Relaxed structures: Nb5Al

In Nb5Al, every Nb atom was replaced by Ti, Mo or Ta. Each began in the structure of Nb5Al, and the atoms and the lattice relaxed within its symmetry.

Nb5Al (Cmmm), relaxed in r2SCAN+SOC:
{"group": "Cmmm", "cell": {"a": 4.505, "b": 13.677, "c": 3.438}, "sites": [["Al", "2c", 0, 0.5, 0.5], ["Nb", "2a", 0, 0, 0], ["Nb", "4i", 0, 0.3299, 0], ["Nb", "4j", 0, 0.16, 0.5]]}

Ti5Al (Cmmm), relaxed in r2SCAN+SOC:
{"group": "Cmmm", "cell": {"a": 4.072, "b": 12.261, "c": 4.048}, "sites": [["Al", "2c", 0, 0.5, 0.5], ["Ti", "2a", 0, 0, 0], ["Ti", "4i", 0, 0.334, 0], ["Ti", "4j", 0, 0.1652, 0.5]]}

Mo5Al (Cmmm), relaxed in PBEsol:
{"group": "Cmmm", "cell": {"a": 4.376, "b": 13.126, "c": 3.165}, "sites": [["Al", "2c", 0, 0.5, 0.5], ["Mo", "2a", 0, 0, 0], ["Mo", "4i", 0, 0.3298, 0], ["Mo", "4j", 0, 0.1627, 0.5]]}

Mo5Al (Cmmm), relaxed in r2SCAN+SOC:
{"group": "Cmmm", "cell": {"a": 4.401, "b": 13.185, "c": 3.192}, "sites": [["Al", "2c", 0, 0.5, 0.5], ["Mo", "2a", 0, 0, 0], ["Mo", "4i", 0, 0.33, 0], ["Mo", "4j", 0, 0.1625, 0.5]]}

Ta5Al (Cmmm), relaxed in r2SCAN+SOC:
{"group": "Cmmm", "cell": {"a": 4.521, "b": 13.607, "c": 3.437}, "sites": [["Al", "2c", 0, 0.5, 0.5], ["Ta", "2a", 0, 0, 0], ["Ta", "4i", 0, 0.3315, 0], ["Ta", "4j", 0, 0.1614, 0.5]]}

Mo5Al (Cmmm), held on the lattice of Nb5Al, relaxed in r2SCAN:
{"group": "Cmmm", "cell": {"a": 4.504, "b": 13.682, "c": 3.437}, "sites": [["Al", "2c", 0, 0.5, 0.5], ["Mo", "2a", 0, 0, 0], ["Mo", "4i", 0, 0.3291, 0], ["Mo", "4j", 0, 0.1623, 0.5]]}

Mo5Al (Cmmm), held on the lattice of Nb5Al, relaxed in PBEsol:
{"group": "Cmmm", "cell": {"a": 4.479, "b": 13.586, "c": 3.392}, "sites": [["Al", "2c", 0, 0.5, 0.5], ["Mo", "2a", 0, 0, 0], ["Mo", "4i", 0, 0.3286, 0], ["Mo", "4j", 0, 0.1627, 0.5]]}

Mo5Al (Cmmm), held on the lattice of Nb5Al, relaxed in r2SCAN+SOC:
{"group": "Cmmm", "cell": {"a": 4.505, "b": 13.677, "c": 3.438}, "sites": [["Al", "2c", 0, 0.5, 0.5], ["Mo", "2a", 0, 0, 0], ["Mo", "4i", 0, 0.3292, 0], ["Mo", "4j", 0, 0.1624, 0.5]]}
